Computed properties of Ni5Pd3Si2Ge6 (Pm)

This crystal was built from Pd4SiGe3 (P21/m; itself made from PdGe by substitution) by replacing 62.5% of the Pd by Ni in an ordered pattern.

How was it computed?
The DFT code relaxed the cell in PBEsol, with the DFT code's soft PAW datasets, plane waves to 420 eV, Gaussian smearing of 0.1 eV. A copy was also relaxed with the machine-learned potential PET-OMat-S.

Computing times, on virtual CPUs of a shared Intel Xeon (Granite Rapids) server
Method | k-points | One run
PBEsol | 5×9×3 | 3.9 min on 2 CPUs
r2SCAN | 5×9×3 | 2.5 min on 2 CPUs
PET-OMat-S | n/a | under 1 s on 1 CPU
One run is the wall time to compute the 16-atom cell from scratch, at fixed geometry with those k-points, plus any analysis of its bands, orbitals and charges, which differs between methods.

The density of states is a broadened average over interpolated bands, and can be 20% or more from the value at the Fermi level itself. The properties listed below are for a state with no moment on Ni.

Where are the atoms?
Monoclinic, Pm (No. 6), with a = 5.403 Å, b = 3.471 Å, c = 11.826 Å, β = 90.1°
Si 1a (0.825, 0, 0.7104), 1b (0.170, 1/2, 0.2846)
Ge 1b (0.194, 1/2, 0.7925), 1a (0.292, 0, 0.5396), 1b (0.667, 1/2, 0.9643), 1a (0.818, 0, 0.2014), 1a (0.316, 0, 0.0518), 1b (0.711, 1/2, 0.4550)
Pd 1a (0.992, 0, 0.9090), 1b (0.522, 1/2, 0.6550), 1a (0.483, 0, 0.3397)
Ni 1b (0.006, 1/2, 0.6015), 1a (0.503, 0, 0.8444), 1a (0.997, 0, 0.3956), 1b (0.005, 1/2, 0.0974), 1b (0.498, 1/2, 0.1578)

What does the calculation predict?
Formation energy (eV/atom): PBEsol gives −0.437, PET-OMat-S gives −0.354
Volume per atom (Å³): PBEsol gives 13.86, PET-OMat-S gives 14.44
Bulk modulus (GPa): PET-OMat-S gives 132
Density of states within 0.4 eV of E_F (states/eV per atom): PBEsol gives 0.32

It has no band gap in PBEsol.

What is known of its stability?
At 0 K, PET-OMat-S finds no imaginary vibration in a supercell of 32 atoms. Its PBEsol energy of mixing from Pd4SiGe3 and Ni4SiGe3 in the P21/m structure is +27 meV/atom.